Relaxed structures: TaNb2N3

In TaNb2N3, every Ta atom was replaced by V, Zr, Mo or Hf. Each began in the structure of TaNb2N3, and the atoms and the lattice relaxed within its symmetry.

VNb2N3 (C2/m), unstable to distortion according to a learned potential, relaxed in r2SCAN (VASP):
{"group": "C2/m", "cell": {"a": 13.215, "b": 3.052, "c": 6.181, "beta": 102.52}, "sites": [["N", "2a", 0, 0, 0], ["N", "2c", 0, 0, 0.5], ["N", "4i", 0.1608, 0.5, 0.809], ["N", "4i", 0.1781, 0.5, 0.3385], ["Nb", "4i", 0.0031, 0.5, 0.2598], ["Nb", "4i", 0.1729, 0, 0.0766], ["V", "4i", 0.1632, 0, 0.538]]}

VNb2N3 (C2/m), unstable to distortion according to a learned potential, relaxed in PBEsol (VASP):
{"group": "C2/m", "cell": {"a": 13.14, "b": 3.033, "c": 6.113, "beta": 102.57}, "sites": [["N", "2a", 0, 0, 0], ["N", "2c", 0, 0, 0.5], ["N", "4i", 0.1624, 0.5, 0.8141], ["N", "4i", 0.1781, 0.5, 0.3424], ["Nb", "4i", 0.0033, 0.5, 0.2572], ["Nb", "4i", 0.1703, 0, 0.0821], ["V", "4i", 0.1624, 0, 0.5426]]}

ZrNb2N3 (C2/m), unstable to distortion according to a learned potential, relaxed in r2SCAN (VASP):
{"group": "C2/m", "cell": {"a": 13.821, "b": 3.142, "c": 6.326, "beta": 99.96}, "sites": [["N", "2a", 0, 0, 0], ["N", "2c", 0, 0, 0.5], ["N", "4i", 0.1659, 0.5, 0.8477], ["N", "4i", 0.1745, 0.5, 0.3462], ["Nb", "4i", 0.014, 0.5, 0.2458], ["Nb", "4i", 0.1581, 0, 0.1012], ["Zr", "4i", 0.1626, 0, 0.592]]}

ZrNb2N3 (C2/m), unstable to distortion according to a learned potential, relaxed in PBEsol (VASP):
{"group": "C2/m", "cell": {"a": 13.693, "b": 3.13, "c": 6.27, "beta": 103.21}, "sites": [["N", "2a", 0, 0, 0], ["N", "2c", 0, 0, 0.5], ["N", "4i", 0.1654, 0.5, 0.3296], ["N", "4i", 0.1683, 0.5, 0.8396], ["Nb", "4i", 0.0004, 0.5, 0.247], ["Nb", "4i", 0.164, 0, 0.0818], ["Zr", "4i", 0.1652, 0, 0.5852]]}

MoNb2N3 (C2/m), unstable to distortion according to a learned potential, relaxed in PBEsol (VASP):
{"group": "C2/m", "cell": {"a": 13.732, "b": 2.999, "c": 6.255, "beta": 105.2}, "sites": [["Mo", "4i", 0.1569, 0, 0.5436], ["N", "2a", 0, 0, 0], ["N", "2c", 0, 0, 0.5], ["N", "4i", 0.1535, 0.5, 0.8042], ["N", "4i", 0.1812, 0.5, 0.3226], ["Nb", "4i", 0.0141, 0.5, 0.2616], ["Nb", "4i", 0.1784, 0, 0.0618]]}

HfNb2N3 (C2/m), relaxed in r2SCAN (VASP):
{"group": "C2/m", "cell": {"a": 13.728, "b": 3.125, "c": 6.311, "beta": 99.29}, "sites": [["Hf", "4i", 0.1623, 0, 0.5943], ["N", "2a", 0, 0, 0], ["N", "2c", 0, 0, 0.5], ["N", "4i", 0.1644, 0.5, 0.8397], ["N", "4i", 0.1764, 0.5, 0.3549], ["Nb", "4i", 0.016, 0.5, 0.2445], ["Nb", "4i", 0.1587, 0, 0.1035]]}

HfNb2N3 (C2/m), relaxed in PBEsol (VASP):
{"group": "C2/m", "cell": {"a": 13.604, "b": 3.103, "c": 6.264, "beta": 100.87}, "sites": [["Hf", "4i", 0.1638, 0, 0.5901], ["N", "2a", 0, 0, 0], ["N", "2c", 0, 0, 0.5], ["N", "4i", 0.1648, 0.5, 0.8408], ["N", "4i", 0.1732, 0.5, 0.347], ["Nb", "4i", 0.0103, 0.5, 0.2489], ["Nb", "4i", 0.1609, 0, 0.0956]]}

HfNb2N3 (C2/m), held on the lattice of TaNb2N3, relaxed in r2SCAN (VASP):
{"group": "C2/m", "cell": {"a": 13.73, "b": 3.094, "c": 6.222, "beta": 101.07}, "sites": [["Hf", "4i", 0.1628, 0, 0.5909], ["N", "2a", 0, 0, 0], ["N", "2c", 0, 0, 0.5], ["N", "4i", 0.165, 0.5, 0.8408], ["N", "4i", 0.1762, 0.5, 0.3515], ["Nb", "4i", 0.0141, 0.5, 0.2479], ["Nb", "4i", 0.1583, 0, 0.0999]]}

HfNb2N3 (C2/m), held on the lattice of TaNb2N3, relaxed in PBEsol (VASP):
{"group": "C2/m", "cell": {"a": 13.531, "b": 3.078, "c": 6.195, "beta": 101.79}, "sites": [["Hf", "4i", 0.1639, 0, 0.5875], ["N", "2a", 0, 0, 0], ["N", "2c", 0, 0, 0.5], ["N", "4i", 0.1652, 0.5, 0.8372], ["N", "4i", 0.1711, 0.5, 0.3421], ["Nb", "4i", 0.0063, 0.5, 0.2488], ["Nb", "4i", 0.1635, 0, 0.0885]]}
